Relaxed structures: Sr2RhO4

In Sr2RhO4, every Rh atom was replaced by Mo, Hf or Ir. Each began in the structure of Sr2RhO4, and the atoms and the lattice relaxed within its symmetry.

Sr2MoO4 (I4/mmm), unstable to distortion according to a learned potential, relaxed in PBE (VASP):
{"group": "I4/mmm", "cell": {"a": 3.922, "c": 13.037}, "sites": [["Mo", "2a", 0, 0, 0], ["O", "4c", 0, 0.5, 0], ["O", "4e", 0, 0, 0.1632], ["Sr", "4e", 0, 0, 0.3506]]}

Sr2HfO4 (I4/mmm), held on the lattice of Sr2RhO4, relaxed in PBE (VASP):
{"group": "I4/mmm", "cell": {"a": 3.927, "c": 12.747}, "sites": [["Hf", "2a", 0, 0, 0], ["O", "4c", 0, 0.5, 0], ["O", "4e", 0, 0, 0.1651], ["Sr", "4e", 0, 0, 0.3509]]}
